Relaxed structures: Ni2InSn

Biaxial strain was applied to Ni2InSn in the (001) plane. Positive strain is tensile. The atoms and the rest of the lattice relaxed, so that the only stress is the imposed one.

Ni2InSn (Fm-3m), -2% biaxial strain in the (001) plane, relaxed in PBE (Quantum ESPRESSO):
{"group": "I4/mmm", "cell": {"a": 4.388, "c": 6.516}, "sites": [["In", "2a", 0, 0, 0], ["Ni", "4d", 0, 0.5, 0.25], ["Sn", "2b", 0, 0, 0.5]]}

Ni2InSn (Fm-3m), -1% biaxial strain in the (001) plane, relaxed in PBE (Quantum ESPRESSO):
{"group": "I4/mmm", "cell": {"a": 4.432, "c": 6.42}, "sites": [["In", "2a", 0, 0, 0], ["Ni", "4d", 0, 0.5, 0.25], ["Sn", "2b", 0, 0, 0.5]]}

Ni2InSn (Fm-3m), +1% biaxial strain in the (001) plane, relaxed in PBE (Quantum ESPRESSO):
{"group": "I4/mmm", "cell": {"a": 4.522, "c": 6.249}, "sites": [["In", "2a", 0, 0, 0], ["Ni", "4d", 0, 0.5, 0.25], ["Sn", "2b", 0, 0, 0.5]]}

Ni2InSn (Fm-3m), +2% biaxial strain in the (001) plane, relaxed in PBE (Quantum ESPRESSO):
{"group": "I4/mmm", "cell": {"a": 4.567, "c": 6.173}, "sites": [["In", "2a", 0, 0, 0], ["Ni", "4d", 0, 0.5, 0.25], ["Sn", "2b", 0, 0, 0.5]]}

Ni2InSn (Fm-3m), +2% biaxial strain in the (001) plane, other dimensions held, relaxed in PBE (Quantum ESPRESSO):
{"group": "I4/mmm", "cell": {"a": 4.567, "c": 6.332}, "sites": [["In", "2a", 0, 0, 0], ["Ni", "4d", 0, 0.5, 0.25], ["Sn", "2b", 0, 0, 0.5]]}
